Relaxed structures: Hf2Ir2Co2InGa

One point defect at a time was put into Hf2Ir2Co2InGa: Co-on-Ga antisite; Ir-on-Hf antisite (site 1 of 2); Ir vacancy. The perfect cell has 32 atoms. Its lattice was held, and the atoms relaxed.

Hf2Ir2Co2InGa (P-4m2), spin-polarized, relaxed in PBEsol:
{"group": "P-4m2", "cell": {"a": 4.403, "c": 6.271}, "sites": [["Co", "2g", 0, 0.5, 0.2596], ["Ga", "1d", 0, 0, 0.5], ["Hf", "1a", 0, 0, 0], ["Hf", "1c", 0.5, 0.5, 0.5], ["In", "1b", 0.5, 0.5, 0], ["Ir", "2g", 0, 0.5, 0.7401]]}

A neutral Co-on-Ga antisite in Hf2Ir2Co2InGa (P-4m2), 32-atom cell, spin-polarized, relaxed in PBEsol:
{"group": "I-4m2", "cell": {"a": 8.807, "c": 12.541}, "sites": [["Co", "2d", 0, 0.5, 0.75], ["Co", "8i", 0, 0.2506, 0.1302], ["Co", "8i", 0, 0.2523, 0.6309], ["Ga", "2c", 0, 0.5, 0.25], ["Ga", "4e", 0, 0, 0.2499], ["Hf", "2a", 0, 0, 0], ["Hf", "2b", 0, 0, 0.5], ["Hf", "4f", 0, 0.5, 0.5022], ["Hf", "8h", 0.2485, 0.2515, 0.75], ["In", "8g", 0.25, 0.25, 0], ["Ir", "8i", 0, 0.2492, 0.8702], ["Ir", "8i", 0, 0.2496, 0.3701]]}

A neutral Co-on-Ga antisite in Hf2Ir2Co2InGa (P-4m2), 32-atom cell, spin-polarized, relaxed in r2SCAN:
{"group": "I-4m2", "cell": {"a": 8.881, "c": 12.629}, "sites": [["Co", "2a", 0, 0, 0], ["Co", "8i", 0, 0.2488, 0.8822], ["Co", "8i", 0, 0.2489, 0.379], ["Ga", "2b", 0, 0, 0.5], ["Ga", "4f", 0, 0.5, 0.5009], ["Hf", "2c", 0, 0.5, 0.25], ["Hf", "2d", 0, 0.5, 0.75], ["Hf", "4e", 0, 0, 0.2462], ["Hf", "8g", 0.2489, 0.2489, 0.5], ["In", "8h", 0.2495, 0.2505, 0.25], ["Ir", "8i", 0, 0.2492, 0.6214], ["Ir", "8i", 0, 0.252, 0.1184]]}

A neutral Ir-on-Hf antisite (site 1 of 2) in Hf2Ir2Co2InGa (P-4m2), 32-atom cell, spin-polarized, relaxed in PBEsol:
{"group": "I-4m2", "cell": {"a": 8.807, "c": 12.541}, "sites": [["Co", "8i", 0, 0.2409, 0.1288], ["Co", "8i", 0, 0.2479, 0.6281], ["Ga", "2c", 0, 0.5, 0.25], ["Ga", "2d", 0, 0.5, 0.75], ["Ga", "4e", 0, 0, 0.2519], ["Hf", "2b", 0, 0, 0.5], ["Hf", "4f", 0, 0.5, 0.502], ["Hf", "8h", 0.2495, 0.2505, 0.75], ["In", "8g", 0.2466, 0.2466, 0], ["Ir", "2a", 0, 0, 0], ["Ir", "8i", 0, 0.2437, 0.8702], ["Ir", "8i", 0, 0.2503, 0.3717]]}

A neutral Ir-on-Hf antisite (site 1 of 2) in Hf2Ir2Co2InGa (P-4m2), 32-atom cell, spin-polarized, relaxed in r2SCAN:
{"group": "I-4m2", "cell": {"a": 8.881, "c": 12.629}, "sites": [["Co", "8i", 0, 0.2369, 0.6256], ["Co", "8i", 0, 0.2487, 0.1286], ["Ga", "2c", 0, 0.5, 0.25], ["Ga", "2d", 0, 0.5, 0.75], ["Ga", "4e", 0, 0, 0.2472], ["Hf", "2a", 0, 0, 0], ["Hf", "4f", 0, 0.5, 0.0009], ["Hf", "8h", 0.2491, 0.2509, 0.25], ["In", "8g", 0.2489, 0.2489, 0.5], ["Ir", "2b", 0, 0, 0.5], ["Ir", "8i", 0, 0.2442, 0.3716], ["Ir", "8i", 0, 0.25, 0.8708]]}

A neutral Ir vacancy in Hf2Ir2Co2InGa (P-4m2), 32-atom cell, spin-polarized, relaxed in PBEsol (doubtful: the result may have an error that comes from the set-up or the analysis):
{"group": "Imm2", "cell": {"a": 8.807, "b": 8.807, "c": 12.541}, "sites": [["Co", "2a", 0, 0, 0.3765], ["Co", "2a", 0, 0, 0.8813], ["Co", "2b", 0, 0.5, 0.3841], ["Co", "2b", 0, 0.5, 0.8782], ["Co", "8e", 0.2469, 0.2475, 0.1201], ["Ga", "4c", 0.2441, 0, 0.5036], ["Ga", "4c", 0.2498, 0.5, 0.5], ["Hf", "4c", 0.2457, 0, 0.7465], ["Hf", "4c", 0.2482, 0.5, 0.7499], ["Hf", "4d", 0, 0.2371, 0.5052], ["Hf", "4d", 0, 0.25, 0.9989], ["In", "4d", 0, 0.2391, 0.745], ["In", "4d", 0, 0.2513, 0.2507], ["Ir", "2a", 0, 0, 0.1206], ["Ir", "2b", 0, 0.5, 0.1196], ["Ir", "2b", 0, 0.5, 0.6193], ["Ir", "8e", 0.2491, 0.2503, 0.3801]]}

A neutral Ir vacancy in Hf2Ir2Co2InGa (P-4m2), 32-atom cell, spin-polarized, relaxed in r2SCAN (doubtful):
{"group": "Imm2", "cell": {"a": 8.881, "b": 8.881, "c": 12.629}, "sites": [["Co", "2a", 0, 0, 0.3768], ["Co", "2a", 0, 0, 0.8812], ["Co", "2b", 0, 0.5, 0.3826], ["Co", "2b", 0, 0.5, 0.8779], ["Co", "8e", 0.2473, 0.2481, 0.1205], ["Ga", "4c", 0.2464, 0, 0.5021], ["Ga", "4c", 0.2497, 0, 0.0005], ["Hf", "4c", 0.2487, 0.5, 0.7498], ["Hf", "4c", 0.2487, 0, 0.7487], ["Hf", "4d", 0, 0.2414, 0.5033], ["Hf", "4d", 0, 0.2502, 0.9992], ["In", "4d", 0, 0.2395, 0.7452], ["In", "4d", 0, 0.2502, 0.2505], ["Ir", "2a", 0, 0, 0.1203], ["Ir", "2b", 0, 0.5, 0.1207], ["Ir", "2b", 0, 0.5, 0.6193], ["Ir", "8e", 0.249, 0.2505, 0.3801]]}
